Crystal record: Sc4ZnCuGa2 (P4/mmm)

This crystal was built from Sc2ZnGa (Fm-3m) by replacing 50% of the Zn by Mg in an ordered pattern, then replacing Mg by Cu.

We optimised the atoms and lattice with plane-wave r2SCAN in VASP, keeping the symmetry. We then ran r2SCAN-L (VASP) on the result. For comparison we relaxed it with PBEsol (VASP) and the machine-learned potential SevenNet-0.

Computing times, on virtual CPUs of a shared Intel Xeon server
Method | k-points | One run
r2SCAN (VASP) | 8×8×5 | not given
r2SCAN (GPAW) | 8×8×5 | 4.3 min on 8 CPUs
PBEsol (VASP) | 8×8×5 | not given
r2SCAN-L (VASP) | 8×8×5 | not given
SevenNet-0 | n/a | under 1 s on 1 CPU
One run is the wall time to compute the 8-atom cell from scratch, at fixed geometry with those k-points, plus any analysis of its bands, orbitals and charges, which differs between methods.

r2SCAN-L is an orbital-free form of r2SCAN, which takes the density's Laplacian in place of the kinetic energy density. The density of states is a broadened average over interpolated bands, and can be 20% or more from the value at the Fermi level itself.

The crystal is tetragonal (P4/mmm). Its primitive cell in extended XYZ format, in Å:
8
Lattice="0 3.3115 3.3115 0 -3.3115 3.3115 6.6659 0 0" pbc="T T T"
Sc 1.641 1.656 1.656
Sc 5.025 -1.656 1.656
Sc 5.025 1.656 1.656
Sc 1.641 -1.656 1.656
Cu 0 0 0
Zn 3.333 0 3.311
Ga 3.333 0 0
Ga 0 0 3.311

Formation energy (eV/atom): r2SCAN gives −0.538, PBEsol gives −0.510, SevenNet-0 gives −0.513
Volume per atom (Å³): r2SCAN gives 18.27, PBEsol gives 17.78, SevenNet-0 gives 18.51
Bulk modulus (GPa): SevenNet-0 gives 83
Density of states at E_F (states/eV per atom): r2SCAN gives 0.66, PBEsol gives 0.78, r2SCAN-L gives 0.73

It has no band gap in r2SCAN, and the states at the Fermi level are mainly Sc d.

At 0 K, SevenNet-0 finds no imaginary vibration in a supercell of 64 atoms.